Relaxed structures: GeSi6C

In GeSi6C, every Si atom was replaced by Sn or Pb. Each began in the structure of GeSi6C, and the atoms and the lattice relaxed within its symmetry.

GeSi6C (Amm2), relaxed in LDA (GPAW):
{"group": "Amm2", "cell": {"a": 3.632, "b": 7.365, "c": 10.334}, "sites": [["C", "2b", 0.5, 0, 0.7493], ["Ge", "2b", 0.5, 0, 0.2428], ["Si", "2a", 0, 0, 0.3777], ["Si", "2a", 0, 0, 0.8535], ["Si", "4d", 0, 0.2496, 0.0012], ["Si", "4e", 0.5, 0.2164, 0.6371]]}

GeSn6C (Amm2), unstable to distortion according to a learned potential, relaxed in PBEsol (VASP):
{"group": "Amm2", "cell": {"a": 4.237, "b": 8.556, "c": 12.309}, "sites": [["C", "2b", 0.5, 0, 0.748], ["Ge", "2b", 0.5, 0, 0.2483], ["Sn", "2a", 0, 0, 0.3719], ["Sn", "2a", 0, 0, 0.8393], ["Sn", "4d", 0, 0.2394, 0.0001], ["Sn", "4e", 0.5, 0.2211, 0.6462]]}

GeSn6C (Amm2), unstable to distortion according to a learned potential, relaxed in LDA (GPAW):
{"group": "Amm2", "cell": {"a": 4.199, "b": 8.448, "c": 12.165}, "sites": [["C", "2b", 0.5, 0, 0.7478], ["Ge", "2b", 0.5, 0, 0.2487], ["Sn", "2a", 0, 0, 0.3719], ["Sn", "2a", 0, 0, 0.8392], ["Sn", "4d", 0, 0.2394, 0.0004], ["Sn", "4e", 0.5, 0.2215, 0.6458]]}
